Nb2Mn3Al (P4/mmm)

This crystal was derived from V2Mn3Al (P4/mmm) by replacing V by Nb.

r2SCAN: meta-GGA DFT (VASP), gave the structure
PBEsol: plane-wave DFT (GPAW), relaxed for itself
PET-OMat-S: machine-learned potential, relaxed for itself
r2SCAN-L: meta-GGA DFT (VASP), at the r2SCAN geometry

Computing times, on virtual CPUs of a shared Intel Xeon server
Method | k-points | One run
r2SCAN (VASP) | 13×13×4 | not given
PBEsol (GPAW) | 13×13×4 | 2.6 min on 4 CPUs
r2SCAN-L (VASP) | 13×13×4 | not given
PET-OMat-S | n/a | under 1 s on 1 CPU
PBEsol+DMFT (w2dynamics) | 14×14×6 | not given
One run is the wall time to compute the 6-atom cell from scratch, at fixed geometry with those k-points, plus any analysis of its bands, orbitals and charges, which differs between methods. DMFT's k-points and times are for primitive cells, which can have fewer atoms, and one run covers its bands and all the iterations of its loop.

r2SCAN tends to overstate a metal's moments. The formation energy's elemental references include antiferromagnetic fcc Mn. r2SCAN-L is an orbital-free form of r2SCAN, which takes the density's Laplacian in place of the kinetic energy density. The density of states is a broadened average over interpolated bands, and can be 20% or more from the value at the Fermi level itself. The spins were started parallel, and another order may lie lower.

The crystal is tetragonal (P4/mmm). Its primitive cell in POSCAR format:
Nb2Mn3Al
1.0
3.1733 0 0
0 3.1733 0
0 0 9.1056
Al Nb Mn
1 2 3
Direct
0 0 0.5
0 0 0.1737
0 0 0.8263
0.5 0.5 0
0.5 0.5 0.3351
0.5 0.5 0.6649

At 0 K, PET-OMat-S finds it unstable, with imaginary vibration in a supercell of 24 atoms (down to 57i cm⁻¹).

Property | r2SCAN | PBEsol | PET-OMat-S | r2SCAN-L
Formation energy (eV/atom) | −0.072 | −0.162 | −0.169 | n/a
Spin moment per atom (μB) | 0.95 | 0.26 | n/a | 0.71
Volume per atom (Å³) | 15.28 | 13.44 | 13.98 | n/a
Bulk modulus (GPa) | n/a | n/a | 163 | n/a
Density of states at E_F (states/eV per atom) | 0.74 | 1.01 | n/a | 0.91

It has no band gap in r2SCAN, and the states at the Fermi level are mainly Mn d and Nb d. Dynamical mean-field theory (PBEsol+DMFT in w2dynamics; U = 6 eV and J = 0.76 eV on Mn d; U = 3 eV and J = 0.48 eV on Nb d) describes the paramagnet at 600 K. Such results depend on U and J. The paramagnet is a metal whose quasiparticles are damped, so its mass enhancement is rough. It has a mass enhancement of 2.3 and unscreened d moments of up to 1.4 μB.